Relaxed structures: Ba2V3O9

In Ba2V3O9, one V atom in 6 (site 3 of 3) was replaced by Ti or Nb. All runs used one cell of 28 atoms, in which the atoms and the lattice relaxed.

Ba2V3O9 (P21), spin-polarized, relaxed in HSE06:
{"group": "P2_1", "cell": {"a": 8.436, "b": 5.877, "c": 9.373, "beta": 114.56}, "sites": [["Ba", "2a", 0.1966, 0.4698, 0.7308], ["Ba", "2a", 0.2097, 0.0039, 0.0891], ["O", "2a", 0.0033, 0.051, 0.5724], ["O", "2a", 0.0128, 0.271, 0.2009], ["O", "2a", 0.0239, 0.7243, 0.1777], ["O", "2a", 0.2936, 0.4896, 0.0496], ["O", "2a", 0.3252, 0.4915, 0.4194], ["O", "2a", 0.3419, 0.0075, 0.4214], ["O", "2a", 0.3649, 0.0142, 0.8933], ["O", "2a", 0.4671, 0.7495, 0.6981], ["O", "2a", 0.4776, 0.2414, 0.6981], ["V", "2a", 0.0896, 0.508, 0.3061], ["V", "2a", 0.4818, 0.216, 0.4887], ["V", "2a", 0.4957, 0.4969, 0.1886]]}

Ba2V3O9 (P21), spin-polarized, relaxed in r2SCAN+D3(BJ):
{"group": "P2_1", "cell": {"a": 8.177, "b": 5.908, "c": 9.284, "beta": 114.26}, "sites": [["Ba", "2a", 0.1964, 0.0044, 0.0885], ["Ba", "2a", 0.2119, 0.4772, 0.7341], ["O", "2a", 0.0024, 0.2725, 0.2008], ["O", "2a", 0.0161, 0.7264, 0.1873], ["O", "2a", 0.0279, 0.0411, 0.5688], ["O", "2a", 0.2617, 0.4894, 0.0484], ["O", "2a", 0.3195, 0.4906, 0.4331], ["O", "2a", 0.3346, 0.0066, 0.4269], ["O", "2a", 0.3936, 0.0151, 0.9195], ["O", "2a", 0.4797, 0.7506, 0.7053], ["O", "2a", 0.4922, 0.2418, 0.7055], ["V", "2a", 0.0777, 0.5059, 0.3135], ["V", "2a", 0.4758, 0.4976, 0.1786], ["V", "2a", 0.4803, 0.2152, 0.4891]]}

Ba2V3O9 (P21), spin-polarized, relaxed in HISS:
{"group": "P2_1", "cell": {"a": 8.379, "b": 5.852, "c": 9.342, "beta": 114.58}, "sites": [["Ba", "2a", 0.1988, 0.4718, 0.7315], ["Ba", "2a", 0.2089, 0.0034, 0.0901], ["O", "2a", 0.0059, 0.0475, 0.5731], ["O", "2a", 0.0121, 0.2711, 0.2004], ["O", "2a", 0.0227, 0.7237, 0.1792], ["O", "2a", 0.2912, 0.4905, 0.05], ["O", "2a", 0.3242, 0.4915, 0.4202], ["O", "2a", 0.3437, 0.0072, 0.4227], ["O", "2a", 0.368, 0.0144, 0.8958], ["O", "2a", 0.4688, 0.7507, 0.6992], ["O", "2a", 0.4787, 0.2407, 0.699], ["V", "2a", 0.0877, 0.507, 0.3064], ["V", "2a", 0.4825, 0.2176, 0.4892], ["V", "2a", 0.494, 0.4972, 0.1871]]}

Ti substituting for V (site 3 of 3) in Ba2V3O9 (P21), 1 in 6, spin-polarized, relaxed in HSE06:
28
Lattice="-0.0004 -5.8844 -0.0074 -8.4871 -0.0006 -0.0007 3.9401 -0.0105 -8.5213" pbc="T T T"
O -2.221 -0.054 -8.104
Ba -3.109 -2.947 -7.732
O 0.443 -5.809 -7.627
O -5.049 -4.595 -7.042
V -1.052 -0.018 -6.925
O -5.233 -1.373 -6.809
Ba 1.236 -3.155 -6.231
O -1.263 -4.476 -5.966
V -4.995 -5.856 -5.936
O -1.206 -1.471 -5.947
O -3.438 -0.071 -4.969
O 2.243 -5.588 -4.894
O -3.256 -2.991 -4.941
Ti -2.35 -1.642 -4.344
V -2.217 -4.56 -4.2
O -1.281 -5.788 -3.595
O -1.109 -2.971 -3.553
O -6.791 -2.643 -3.638
O -3.366 -4.418 -2.568
V 0.448 -2.898 -2.593
O -3.263 -1.533 -2.578
Ba -5.774 -0.179 -2.289
O 0.683 -4.297 -1.708
V -3.494 -2.97 -1.603
O 0.5 -1.629 -1.496
O -4.987 -2.861 -0.905
Ba -1.438 -5.858 -0.796
O -2.323 -3.012 -0.425

Ti substituting for V (site 3 of 3) in Ba2V3O9 (P21), 1 in 6, spin-polarized, relaxed in PBEsol:
28
Lattice="0.0001 -5.8473 -0.0015 -8.3582 0 0.003 3.884 -0.0024 -8.4455" pbc="T T T"
O -2.292 -0.054 -8.046
O 0.409 -5.727 -7.654
Ba -3.095 -2.912 -7.648
O -5.014 -4.543 -6.975
V -1.073 -0.008 -6.899
O -5.204 -1.374 -6.769
Ba 1.178 -3.136 -6.184
V -4.969 -5.817 -5.868
O -1.268 -4.424 -5.922
O -1.189 -1.476 -5.92
O -3.241 -2.982 -4.875
O -3.417 -0.065 -4.899
O 2.114 -5.542 -4.836
Ti -2.296 -1.614 -4.295
V -2.197 -4.517 -4.16
O -1.228 -5.766 -3.571
O -6.589 -2.616 -3.611
O -1.057 -2.962 -3.539
V 0.496 -2.884 -2.575
O -3.311 -4.408 -2.521
O -3.187 -1.502 -2.521
Ba -5.646 -0.188 -2.259
O 0.729 -4.288 -1.671
V -3.399 -2.95 -1.545
O 0.54 -1.605 -1.472
Ba -1.379 -5.814 -0.795
O -4.876 -2.822 -0.783
O -2.175 -3.004 -0.404

Ti substituting for V (site 3 of 3) in Ba2V3O9 (P21), 1 in 6, spin-polarized, relaxed in r2SCAN:
28
Lattice="-0.0016 -5.8967 -0.0048 -8.3757 -0.0024 0.0139 3.9031 -0.0059 -8.5222" pbc="T T T"
O -2.321 -0.049 -8.095
O 0.38 -5.815 -7.739
Ba -3.108 -2.949 -7.72
O -5.031 -4.589 -6.988
V -1.091 -0.014 -6.961
O -5.194 -1.373 -6.814
Ba 1.167 -3.125 -6.24
O -1.276 -4.477 -5.986
O -1.215 -1.475 -5.974
V -4.986 -5.874 -5.898
O 2.103 -5.638 -4.885
O -3.245 -3.003 -4.904
O -3.434 -0.069 -4.911
Ti -2.313 -1.638 -4.332
V -2.181 -4.562 -4.195
O -1.219 -5.806 -3.613
O -1.037 -2.979 -3.598
O -6.577 -2.69 -3.628
V 0.512 -2.911 -2.615
O -3.284 -4.429 -2.529
O -3.174 -1.53 -2.537
Ba -5.635 -0.152 -2.266
O 0.717 -4.306 -1.691
V -3.381 -2.974 -1.551
O 0.555 -1.62 -1.531
Ba -1.368 -5.872 -0.791
O -4.852 -2.866 -0.775
O -2.151 -3.017 -0.419

Ti substituting for V (site 3 of 3) in Ba2V3O9 (P21), 1 in 6, spin-polarized, relaxed in r2SCAN+D3(BJ):
28
Lattice="-0.0022 -5.9062 -0.0039 -8.2383 -0.0032 0.017 3.8424 -0.0043 -8.4764" pbc="T T T"
O -2.389 -0.054 -8.054
O 0.313 -5.827 -7.799
Ba -3.105 -2.949 -7.679
V -1.125 -0.013 -6.963
O -4.992 -4.592 -6.905
O -5.144 -1.365 -6.77
Ba 1.097 -3.104 -6.217
O -1.293 -4.487 -5.984
O -1.226 -1.47 -5.969
V -4.961 -5.888 -5.831
O -3.222 -3.004 -4.855
O 1.975 -5.675 -4.84
O -3.422 -0.07 -4.828
Ti -2.28 -1.643 -4.305
V -2.137 -4.571 -4.172
O -1.166 -5.812 -3.613
O -0.971 -2.986 -3.632
O -6.372 -2.722 -3.622
V 0.562 -2.921 -2.631
O -3.195 -4.428 -2.484
O -3.079 -1.535 -2.489
Ba -5.49 -0.134 -2.238
O 0.745 -4.305 -1.687
O 0.59 -1.62 -1.562
V -3.271 -2.978 -1.5
Ba -1.295 -5.879 -0.782
O -4.711 -2.873 -0.668
O -2.008 -3.025 -0.409

Ti substituting for V (site 3 of 3) in Ba2V3O9 (P21), 1 in 6, spin-polarized, relaxed in HISS:
28
Lattice="-0.0002 -5.8611 -0.0066 -8.4241 -0.0004 0.0044 3.916 -0.0094 -8.495" pbc="T T T"
O -2.223 -0.053 -8.069
Ba -3.093 -2.933 -7.697
O 0.427 -5.785 -7.62
O -5.022 -4.577 -7.001
V -1.051 -0.017 -6.911
O -5.195 -1.362 -6.789
Ba 1.214 -3.125 -6.215
O -1.258 -4.461 -5.951
V -4.971 -5.836 -5.911
O -1.2 -1.46 -5.934
O 2.21 -5.584 -4.884
O -3.228 -2.975 -4.912
O -3.421 -0.069 -4.944
Ti -2.326 -1.625 -4.324
V -2.198 -4.535 -4.187
O -1.274 -5.77 -3.593
O -6.719 -2.651 -3.616
O -1.087 -2.962 -3.547
V 0.462 -2.892 -2.586
O -3.228 -1.53 -2.56
O -3.327 -4.395 -2.548
Ba -5.713 -0.166 -2.274
O 0.684 -4.278 -1.697
V -3.456 -2.957 -1.585
O 0.511 -1.626 -1.505
O -4.932 -2.849 -0.881
Ba -1.416 -5.837 -0.798
O -2.284 -2.996 -0.426

Nb substituting for V (site 3 of 3) in Ba2V3O9 (P21), 1 in 6, spin-polarized, relaxed in HSE06:
28
Lattice="-0.0016 -5.9744 0.0096 -8.5225 -0.0019 -0.0156 3.9413 0.015 -8.5174" pbc="T T T"
O -2.223 0 -8.127
O 0.44 -5.82 -7.66
Ba -3.163 -2.987 -7.698
O -5.084 -4.693 -7.058
V -1.044 -5.94 -6.956
O -5.313 -1.387 -6.838
Ba 1.258 -3.241 -6.227
V -5.061 -5.961 -5.956
O -1.258 -4.541 -5.967
O -1.186 -1.45 -5.983
O -3.291 -2.964 -4.976
O -3.51 -0.095 -5.003
O 2.223 -5.664 -4.891
Nb -2.256 -1.528 -4.282
V -2.338 -4.503 -4.244
O -6.801 -2.675 -3.635
O -1.332 -0.028 -3.551
O -1.079 -2.964 -3.526
V 0.485 -2.935 -2.563
O -3.437 -4.466 -2.546
O -3.321 -1.584 -2.536
Ba -5.814 -0.178 -2.312
O 0.709 -4.348 -1.698
V -3.538 -3.043 -1.557
O 0.536 -1.673 -1.459
Ba -1.426 -5.927 -0.835
O -5.005 -2.93 -0.817
O -2.33 -3.108 -0.42

Nb substituting for V (site 3 of 3) in Ba2V3O9 (P21), 1 in 6, spin-polarized, relaxed in PBEsol:
28
Lattice="0.0107 -5.8541 0.0215 -8.4485 0.0154 -0.0089 3.9137 0.0236 -8.4729" pbc="T T T"
O -2.267 0.01 -8.104
O 0.449 -5.66 -7.657
Ba -3.135 -2.897 -7.657
O -5.069 -4.533 -7.016
V -1.043 -5.807 -6.93
O -5.277 -1.362 -6.818
Ba 1.224 -3.154 -6.191
O -1.185 -1.445 -5.973
V -5.036 -5.807 -5.904
O -1.259 -4.407 -5.927
O -3.494 -0.045 -4.952
O 2.142 -5.542 -4.854
O -3.304 -2.949 -4.922
V -2.301 -4.397 -4.212
Nb -2.232 -1.478 -4.25
O -6.659 -2.603 -3.601
O -1.249 -5.817 -3.515
O -1.036 -2.933 -3.521
O -3.375 -4.406 -2.514
V 0.521 -2.889 -2.547
O -3.26 -1.505 -2.494
Ba -5.739 -0.157 -2.294
O 0.748 -4.296 -1.646
V -3.472 -2.975 -1.519
O 0.561 -1.611 -1.443
Ba -1.39 -5.809 -0.809
O -4.947 -2.867 -0.754
O -2.234 -3.032 -0.39

Nb substituting for V (site 3 of 3) in Ba2V3O9 (P21), 1 in 6, spin-polarized, relaxed in r2SCAN:
28
Lattice="0.0046 -5.9655 0.0148 -8.4143 0.0069 -0.0021 3.9048 0.0184 -8.5242" pbc="T T T"
O -2.317 -0.013 -8.122
O 0.386 -5.783 -7.763
Ba -3.155 -2.958 -7.695
V -1.078 -5.924 -6.988
O -5.058 -4.653 -7.011
O 3.142 -1.378 -6.857
Ba 1.193 -3.198 -6.238
O -1.284 -4.519 -5.983
O -1.182 -1.449 -6.009
V -5.043 -5.945 -5.923
O 2.089 -5.695 -4.891
O -3.306 -2.953 -4.95
O -3.509 -0.084 -4.947
Nb -2.214 -1.527 -4.274
V -2.306 -4.481 -4.24
O -1.001 -2.968 -3.574
O -6.585 -2.709 -3.621
O -1.276 0.002 -3.573
V 0.552 -2.947 -2.583
O -3.354 -4.455 -2.519
O -3.226 -1.567 -2.49
Ba -5.677 -0.142 -2.305
O 0.751 -4.35 -1.671
V -3.419 -3.033 -1.504
O 0.589 -1.657 -1.497
Ba -1.352 -5.925 -0.82
O -4.861 -2.927 -0.682
O -2.15 -3.101 -0.419

Nb substituting for V (site 3 of 3) in Ba2V3O9 (P21), 1 in 6, spin-polarized, relaxed in r2SCAN+D3(BJ):
28
Lattice="0.0046 -5.973 0.0175 -8.2783 0.0069 0.0039 3.8479 0.0222 -8.4782" pbc="T T T"
O -2.371 -0.025 -8.08
O 0.332 -5.782 -7.805
Ba -3.141 -2.951 -7.649
V -1.103 -5.93 -6.981
O -5.007 -4.652 -6.931
O 3.055 -1.367 -6.822
Ba 1.129 -3.182 -6.218
O -1.301 -4.524 -5.976
O -1.181 -1.444 -5.998
V -5.018 0.021 -5.876
O 1.968 -5.717 -4.851
O -3.283 -2.944 -4.901
O -3.497 -0.085 -4.864
V -2.275 -4.48 -4.213
Nb -2.172 -1.529 -4.244
O -0.94 -2.978 -3.602
O -6.389 -2.725 -3.61
O -1.234 0.011 -3.571
V 0.6 -2.959 -2.595
O -3.282 -4.45 -2.474
O -3.131 -1.571 -2.436
Ba -5.539 -0.138 -2.286
O -7.491 -4.346 -1.665
O 0.617 -1.663 -1.52
V -3.31 -3.036 -1.449
Ba -1.284 -5.929 -0.809
O -4.711 -2.921 -0.561
O -2.004 -3.117 -0.415
